Cubic NbMnCoAl from first principles

The starting structure is that of TaFe2Al (Fm-3m), with Ta replaced by Nb and Fe replaced by equal parts of Mn and Co in one ordered arrangement.

We optimised the atoms and lattice with plane-wave PBEsol in GPAW, keeping the symmetry. We then ran the hybrid PBEsol0 (our DFT code) on the result. For comparison we relaxed it with the machine-learned potential MACE-MPA-0 and r2SCAN (our DFT code).

Computing times, on virtual CPUs of a shared Intel Xeon (Granite Rapids) server
Method | k-points | One run
PBEsol (GPAW) | 8×8×8 | not given
r2SCAN (our DFT code) | 8×8×8 | 13 s on 1 CPU
PBEsol0 (our DFT code) | 5×5×5 | 2 min on 1 CPU
MACE-MPA-0 | n/a | under 1 s on 1 CPU
One run is the wall time to compute the 4-atom cell from scratch, at fixed geometry with those k-points, plus any analysis of its bands, orbitals and charges, which differs between methods.

The PBEsol0 k-mesh misses a band edge, which was reached by a step of 0.34 eV along the PBEsol bands. The properties listed below are for a state with no moment on Co or Mn. The formation energy's elemental references include antiferromagnetic fcc Mn.

The crystal is cubic, F-43m (No. 216), with a = 5.888 Å. Its sites are Al 4b (0, 0, 1/2); Mn 4c (1/4, 1/4, 1/4); Co 4d (1/4, 1/4, 3/4); Nb 4a (0, 0, 0).

Property | PBEsol | PBEsol0 | MACE-MPA-0 | r2SCAN
Band gap (eV) | 0.09 | 1.99 | n/a | 0.43
Formation energy (eV/atom) | −0.357 | n/a | −0.354 | −0.272
Volume per atom (Å³) | 12.76 | n/a | 13.29 | 12.89
Bulk modulus (GPa) | 220 | n/a | 176 | 217
Harmonic-mean electron mass (m_e) | n/a | n/a | n/a | 1.004
Shear modulus (GPa) | 118 | n/a | 95 | 132
Highest TO phonon at Γ (cm⁻¹) | 337 | n/a | 322 | 341

The PBEsol gap is so narrow that the bands may be crossed or inverted. G0W0@PBE in the program ABINIT has no result, as it failed a test of convergence.

At 0 K, PBEsol finds no imaginary vibration at the zone centre.